Relaxed structures from a DFT study of C on Ti's site in TiO2 (I41/amd)

They can include metastable forms and reference structures, such as a clean host or a free molecule. Learned potentials proposed many of the starting structures, and made any amorphous part.

A periodic cell (CO48Ti23, charge +2), relaxed in DD-RSH-CAM:
72
Lattice="0 0 9.58 -7.5551 7.5551 0 -9.4438 -1.8888 4.79" pbc="T T T"
Ti -3.844 2.996 1.114
Ti -7.539 6.494 1.233
O -5.659 2.891 1.632
O -9.412 6.657 1.638
O -3.593 2.807 3.029
O -7.559 2.808 3.194
O -7.552 6.547 3.218
O -11.294 6.593 3.156
Ti -5.63 -0.929 3.557
Ti -5.767 2.841 3.557
Ti -9.42 6.656 3.593
O -9.42 0.907 3.718
Ti -9.685 2.668 3.701
O -1.832 0.939 3.975
O -5.57 0.974 3.987
O -5.634 4.702 4.018
O -13.202 4.772 3.987
O -9.447 4.573 4.226
O -5.661 -0.904 5.529
O -13.38 2.937 5.505
O -10.317 2.495 5.627
O -5.774 2.814 5.562
O -9.459 6.673 5.574
O -9.306 -0.664 5.837
Ti -5.507 0.954 5.92
Ti -1.843 1.064 5.903
Ti -5.721 4.685 5.968
Ti -13.25 4.791 5.985
Ti -9.526 4.92 6.019
O -3.751 1.016 6.349
O -11.23 1.606 6.258
O -7.647 0.721 6.415
O -7.629 4.691 6.439
O -15.126 4.811 6.444
O -11.383 4.87 6.449
C -8.794 0.196 6.578
O -9.324 0.606 7.691
O -5.659 1.024 7.909
O -1.892 0.99 7.908
O -5.73 4.775 7.932
O -13.236 4.704 7.962
O -9.472 4.816 8.009
Ti -11.304 1.068 8.239
Ti -3.681 1.007 8.411
Ti -15.099 4.726 8.406
Ti -11.367 4.794 8.392
Ti -7.623 4.76 8.374
Ti -7.383 1.015 8.498
O -7.477 -0.935 8.839
O -11.242 2.884 8.766
O -7.648 2.855 8.811
O -3.808 2.906 8.782
O -11.354 6.682 8.819
O -7.574 6.715 8.951
O -11.285 0.997 10.214
O -3.665 1.031 10.327
O -11.355 4.763 10.344
O -7.527 0.98 10.366
O -15.142 4.717 10.363
O -7.563 4.718 10.393
Ti -11.363 2.9 10.736
Ti -7.493 -0.997 10.762
Ti -11.291 6.687 10.769
Ti -7.665 2.835 10.861
O -9.426 -0.928 11.171
O -5.626 -0.884 11.18
O -13.276 2.834 11.154
O -9.495 2.868 11.257
O -7.518 -0.96 12.716
O -11.428 2.827 12.682
Ti -9.397 -0.841 13.062
Ti -13.316 2.918 13.117

A periodic cell (CO48Ti23, charge +1, net moment 1 μB), relaxed in DD-RSH-CAM:
72
Lattice="0 0 9.58 -7.5551 7.5551 0 -9.4438 -1.8888 4.79" pbc="T T T"
Ti -3.834 2.856 1.201
Ti -7.538 6.489 1.27
O -9.425 6.668 1.598
O -5.748 2.836 1.69
O -11.333 6.651 3.135
O -7.642 2.792 3.199
O -7.546 6.639 3.19
O -3.873 2.854 3.259
Ti -5.631 -0.962 3.591
Ti -5.765 2.829 3.61
Ti -9.453 6.688 3.587
O -9.465 0.943 3.652
Ti -9.511 2.974 3.698
O -5.659 0.938 4.035
O -1.921 1.009 4.002
O -13.211 4.732 4.009
O -9.471 4.827 3.951
O -5.727 4.705 4.055
O -9.447 2.996 5.489
O -9.461 6.681 5.522
O -5.613 -0.954 5.556
O -5.767 2.797 5.613
O -13.288 2.855 5.553
O -9.273 -0.71 5.801
Ti -5.533 0.909 5.948
Ti -1.872 0.991 5.944
Ti -13.202 4.703 5.996
Ti -9.453 4.74 5.969
Ti -5.666 4.673 6.017
O -7.619 0.673 6.39
O -3.763 0.964 6.397
O -15.104 4.74 6.445
O -11.339 4.744 6.423
O -11.536 0.988 6.463
O -7.56 4.793 6.455
C -8.772 0.153 6.566
O -9.291 0.55 7.676
O -5.678 0.975 7.93
O -1.874 1.017 7.974
O -13.217 4.669 7.964
O -5.693 4.731 7.979
O -9.438 4.766 7.976
Ti -11.499 0.972 8.245
Ti -3.722 0.966 8.428
Ti -15.081 4.696 8.403
Ti -11.322 4.713 8.383
Ti -7.581 4.742 8.37
Ti -7.421 0.982 8.495
O -11.277 2.811 8.777
O -7.614 2.834 8.798
O -3.813 2.844 8.81
O -11.323 6.63 8.79
O -7.457 -0.968 8.851
O -7.56 6.693 8.923
O -3.831 0.942 10.332
O -11.362 4.725 10.325
O -7.569 0.944 10.356
O -11.29 0.955 10.383
O -15.077 4.697 10.379
O -7.544 4.722 10.389
Ti -11.306 6.59 10.749
Ti -7.484 -1.028 10.762
Ti -11.309 2.789 10.764
Ti -7.641 2.817 10.83
O -9.47 2.926 11.142
O -9.426 -1.049 11.199
O -5.66 -0.961 11.204
O -13.24 2.798 11.214
O -7.548 -0.906 12.76
O -11.346 2.819 12.755
Ti -9.407 -0.981 13.051
Ti -13.233 2.837 13.168

A periodic cell (CO48Ti23), relaxed in DD-RSH-CAM:
72
Lattice="0 0 9.58 -7.5551 7.5551 0 -9.4438 -1.8888 4.79" pbc="T T T"
Ti -3.824 2.847 1.192
Ti -7.544 6.504 1.238
O -9.425 6.655 1.6
O -5.733 2.837 1.679
O -11.334 6.636 3.135
O -7.621 2.853 3.185
O -7.543 6.64 3.192
O -3.874 2.849 3.259
Ti -5.646 -0.967 3.581
Ti -5.77 2.841 3.606
Ti -9.447 6.624 3.599
O -9.456 0.942 3.716
Ti -9.504 2.791 3.714
O -5.672 0.94 4.028
O -1.919 0.996 4
O -13.207 4.727 4.014
O -9.472 4.801 3.977
O -5.71 4.715 4.057
O -9.437 2.959 5.505
O -9.443 6.676 5.531
O -5.621 -0.955 5.553
O -13.286 2.85 5.551
O -5.779 2.801 5.607
O -9.274 -0.695 5.819
Ti -5.535 0.91 5.939
Ti -1.852 0.978 5.94
Ti -9.449 4.712 5.941
Ti -13.205 4.7 5.993
Ti -5.674 4.678 6.016
O -7.624 0.69 6.4
O -3.775 0.961 6.377
O -15.103 4.746 6.439
O -11.337 4.733 6.416
O -11.532 0.978 6.467
O -7.564 4.799 6.451
C -8.776 0.171 6.584
O -9.295 0.569 7.691
O -1.903 0.946 7.946
O -5.676 0.98 7.924
O -13.217 4.669 7.959
O -5.697 4.744 7.979
O -9.442 4.771 7.979
Ti -11.505 0.949 8.26
Ti -3.709 0.946 8.413
Ti -15.093 4.717 8.397
Ti -11.317 4.698 8.377
Ti -7.588 4.811 8.376
Ti -7.411 1.005 8.504
O -7.46 -0.962 8.846
O -11.274 2.807 8.771
O -7.61 2.845 8.8
O -3.804 2.841 8.806
O -11.342 6.618 8.79
O -7.563 6.705 8.947
O -3.817 0.937 10.325
O -11.351 4.716 10.324
O -11.327 0.957 10.373
O -7.532 0.953 10.359
O -15.102 4.705 10.378
O -7.549 4.724 10.389
Ti -7.501 -1.025 10.777
Ti -11.306 2.787 10.772
Ti -7.633 2.832 10.825
Ti -11.308 6.587 10.754
O -9.465 2.872 11.148
O -5.651 -0.96 11.191
O -9.424 -0.939 11.194
O -13.252 2.804 11.206
O -7.528 -0.966 12.738
O -11.361 2.846 12.739
Ti -9.414 -0.78 13.089
Ti -13.228 2.833 13.163

A periodic cell (CO48Ti23, charge -1, net moment 1 μB), relaxed in DD-RSH-CAM:
72
Lattice="0 0 9.58 -7.5551 7.5551 0 -9.4438 -1.8888 4.79" pbc="T T T"
Ti -7.549 6.627 1.139
Ti -3.912 2.861 1.188
O -5.672 2.842 1.57
O -9.44 6.571 1.65
O -7.519 2.839 3.137
O -3.737 2.807 3.073
O -11.315 6.587 3.184
O -7.553 6.58 3.174
Ti -9.409 2.731 3.441
Ti -5.669 -0.929 3.59
Ti -5.641 2.811 3.609
Ti -9.421 6.583 3.575
O -9.451 0.984 3.703
O -5.634 0.943 4.011
O -1.893 0.909 4.047
O -13.232 4.726 4.016
O -5.639 4.705 4.001
O -9.417 4.683 4.11
O -9.461 -1.071 5.481
O -13.255 2.849 5.548
O -5.631 2.83 5.534
O -5.662 -0.948 5.561
O -9.713 2.719 5.628
O -9.453 6.617 5.614
Ti -5.683 0.938 6.044
C -10.096 1.597 5.98
Ti -13.244 4.745 5.987
Ti -5.707 4.728 5.966
Ti -9.471 4.858 5.998
Ti -1.852 0.959 6.055
O -11.216 1.22 6.346
O -15.107 4.717 6.413
O -7.584 4.655 6.376
O -11.348 4.755 6.425
O -3.731 0.945 6.454
O -7.428 0.961 6.493
O -5.67 4.686 7.923
O -5.591 0.926 8.02
O -1.844 0.927 7.973
O -13.225 4.733 7.956
O -9.463 4.689 7.955
O -9.482 0.95 8.274
Ti -7.622 0.914 8.288
Ti -3.772 0.95 8.383
Ti -15.127 4.726 8.384
Ti -11.348 4.729 8.392
Ti -7.56 4.716 8.381
Ti -11.229 0.908 8.531
O -7.535 6.536 8.744
O -7.543 -0.962 8.806
O -7.538 2.788 8.791
O -11.378 2.856 8.838
O -3.743 2.852 8.808
O -11.295 6.614 8.842
O -15.121 4.698 10.34
O -7.553 4.676 10.309
O -11.359 0.947 10.395
O -7.521 0.925 10.403
O -3.712 0.974 10.387
O -11.356 4.741 10.369
Ti -7.569 2.796 10.707
Ti -7.587 -0.911 10.778
Ti -11.404 2.905 10.777
Ti -11.337 6.652 10.798
O -9.425 -0.976 11.151
O -5.642 -0.934 11.214
O -13.24 2.853 11.184
O -9.446 2.86 11.158
O -7.538 -0.953 12.748
O -11.355 2.881 12.716
Ti -13.23 2.847 13.162
Ti -9.415 -0.877 13.266

A periodic cell (CO48Ti23, charge -2), relaxed in DD-RSH-CAM:
72
Lattice="0 0 9.58 -7.5551 7.5551 0 -9.4438 -1.8888 4.79" pbc="T T T"
Ti -7.555 6.616 1.134
Ti -3.829 2.887 1.22
O -5.648 2.86 1.586
O -9.438 6.563 1.647
O -7.525 2.839 3.14
O -3.759 2.789 3.115
O -11.316 6.597 3.185
O -7.55 6.594 3.175
Ti -9.431 2.708 3.472
Ti -5.666 -0.927 3.586
O -9.427 0.962 3.612
Ti -5.634 2.808 3.593
Ti -9.417 6.577 3.593
O -5.646 0.939 4.011
O -1.893 0.915 4.044
O -13.225 4.732 4.009
O -5.648 4.706 3.999
O -9.401 4.704 4.065
O -9.459 -1.097 5.456
O -9.857 2.783 5.536
O -5.623 2.828 5.537
O -13.295 2.874 5.539
O -5.669 -0.941 5.557
O -9.474 6.592 5.596
Ti -5.672 0.944 6.047
Ti -1.858 0.942 6.022
C -10.068 1.571 5.987
Ti -5.707 4.716 5.963
Ti -13.251 4.751 5.987
Ti -9.498 4.774 5.967
O -11.279 1.362 6.438
O -7.593 4.629 6.366
O -15.114 4.725 6.417
O -11.374 4.794 6.434
O -3.727 0.945 6.457
O -7.403 0.96 6.517
O -9.474 4.657 7.938
O -5.675 4.677 7.918
O -5.565 0.935 8.037
O -1.839 0.917 7.962
O -13.232 4.725 7.963
Ti -7.606 0.92 8.305
O -9.459 0.924 8.363
Ti -3.752 0.963 8.396
Ti -15.13 4.724 8.388
Ti -11.351 4.734 8.397
Ti -7.573 4.697 8.367
Ti -11.202 0.931 8.498
O -7.547 6.509 8.728
O -7.521 -0.963 8.813
O -7.529 2.783 8.801
O -11.376 2.865 8.844
O -3.711 2.863 8.824
O -11.286 6.62 8.846
O -15.125 4.693 10.343
O -7.551 4.671 10.307
O -7.503 0.927 10.423
O -11.374 0.951 10.397
O -3.684 0.983 10.398
O -11.36 4.745 10.369
Ti -7.551 2.803 10.74
Ti -7.59 -0.909 10.778
Ti -11.384 2.883 10.776
Ti -11.326 6.651 10.8
O -9.426 -0.995 11.129
O -5.637 -0.93 11.211
O -13.245 2.858 11.184
O -9.449 2.875 11.156
O -7.537 -0.974 12.74
O -11.364 2.879 12.71
Ti -9.42 -0.887 13.249
Ti -13.234 2.849 13.156

A periodic cell (CO48Ti23, charge +3, net moment 1 μB), relaxed in HSE06:
72
Lattice="0 0 9.58 -7.5551 7.5551 0 -9.4438 -1.8888 4.79" pbc="T T T"
Ti -3.941 2.926 1.076
Ti -7.525 6.521 1.222
O -5.693 2.872 1.578
O -9.412 6.707 1.598
O -7.546 2.806 3.144
O -3.688 2.851 3.069
O -7.561 6.543 3.225
O -11.278 6.553 3.156
Ti -9.54 2.703 3.486
Ti -9.416 6.808 3.538
Ti -5.614 -0.932 3.568
Ti -5.735 2.849 3.589
O -9.386 0.953 3.84
O -1.859 1.006 3.925
O -5.551 0.968 3.985
O -5.637 4.713 4.007
O -13.196 4.761 3.979
O -9.425 4.361 4.356
O -5.641 -0.919 5.548
O -13.331 2.907 5.52
O -9.44 6.723 5.517
O -5.801 2.817 5.553
O -10.466 2.279 5.773
O -9.348 -0.678 5.866
Ti -5.532 0.936 5.923
Ti -1.84 1.074 6.008
Ti -5.725 4.7 5.967
Ti -13.229 4.763 5.989
Ti -9.465 4.999 6.034
O -11.312 1.451 6.287
O -7.664 0.732 6.389
O -3.763 1 6.354
O -15.117 4.823 6.434
O -11.341 4.789 6.421
O -7.595 4.753 6.44
C -8.821 0.201 6.592
O -9.345 0.643 7.708
O -5.672 1.019 7.912
O -1.891 1.013 7.916
O -13.22 4.692 7.961
O -9.448 4.85 8.017
O -5.704 4.786 7.952
Ti -11.388 1.037 8.342
Ti -3.725 0.988 8.398
Ti -15.093 4.733 8.396
Ti -11.344 4.776 8.368
Ti -7.584 4.805 8.381
Ti -7.41 1.018 8.487
O -11.232 2.865 8.749
O -7.48 -0.933 8.824
O -7.63 2.872 8.783
O -3.835 2.888 8.761
O -11.363 6.673 8.787
O -7.554 6.747 8.933
O -11.33 0.989 10.275
O -3.691 1.021 10.335
O -11.358 4.764 10.348
O -7.535 0.979 10.353
O -15.134 4.728 10.375
O -7.539 4.746 10.388
Ti -11.419 2.918 10.746
Ti -7.479 -0.995 10.759
Ti -7.611 2.841 10.785
Ti -11.294 6.659 10.756
O -13.275 2.837 11.129
O -9.415 -0.881 11.196
O -5.624 -0.866 11.175
O -9.469 2.875 11.183
O -7.506 -0.944 12.744
O -11.4 2.836 12.661
Ti -9.355 -0.8 13.1
Ti -13.279 2.922 13.126

A periodic cell (CO48Ti23, charge +3, net moment 1 μB), relaxed in DD-RSH-CAM:
72
Lattice="0 0 9.58 -7.5551 7.5551 0 -9.4438 -1.8888 4.79" pbc="T T T"
Ti -3.953 2.929 1.076
Ti -7.519 6.531 1.221
O -5.698 2.889 1.591
O -9.411 6.718 1.596
O -7.55 2.815 3.121
O -3.737 2.851 3.097
O -11.275 6.592 3.144
O -7.563 6.58 3.208
Ti -9.512 2.701 3.445
Ti -9.415 6.854 3.516
Ti -5.613 -0.933 3.566
Ti -5.736 2.853 3.597
O -9.402 0.957 3.819
O -1.869 1.034 3.926
O -5.583 0.969 3.997
O -5.66 4.725 4.021
O -13.185 4.766 3.988
O -9.432 4.291 4.409
O -5.63 -0.922 5.537
O -5.771 2.822 5.55
O -13.318 2.904 5.507
O -9.432 6.724 5.484
O -10.559 2.165 5.798
O -9.315 -0.673 5.879
Ti -5.524 0.935 5.919
Ti -1.844 1.069 6.01
Ti -5.716 4.718 5.972
Ti -13.22 4.761 5.987
Ti -9.455 5.008 6.041
O -11.392 1.345 6.337
O -7.649 0.715 6.425
O -3.759 0.987 6.356
O -15.108 4.795 6.436
O -11.327 4.781 6.429
O -7.587 4.776 6.451
C -8.81 0.199 6.612
O -9.336 0.642 7.713
O -5.662 1.009 7.903
O -1.889 1.015 7.904
O -13.216 4.715 7.949
O -5.697 4.795 7.944
O -9.44 4.839 8.005
Ti -11.432 1.044 8.363
Ti -3.726 0.99 8.394
Ti -15.089 4.734 8.39
Ti -11.336 4.78 8.366
Ti -7.572 4.802 8.386
Ti -7.396 1.002 8.487
O -7.475 -0.929 8.831
O -11.265 2.868 8.76
O -7.596 2.874 8.79
O -3.834 2.89 8.766
O -11.342 6.672 8.792
O -7.546 6.761 8.942
O -11.349 0.988 10.284
O -7.514 0.982 10.347
O -3.731 1.02 10.316
O -11.347 4.769 10.334
O -15.126 4.736 10.358
O -7.549 4.754 10.373
Ti -11.416 2.924 10.747
Ti -11.301 6.658 10.748
Ti -7.48 -0.985 10.759
Ti -7.593 2.851 10.769
O -13.272 2.859 11.139
O -9.415 -0.885 11.201
O -5.623 -0.895 11.183
O -9.463 2.876 11.163
O -11.391 2.841 12.645
O -7.503 -0.933 12.729
Ti -9.352 -0.794 13.092
Ti -13.264 2.922 13.125
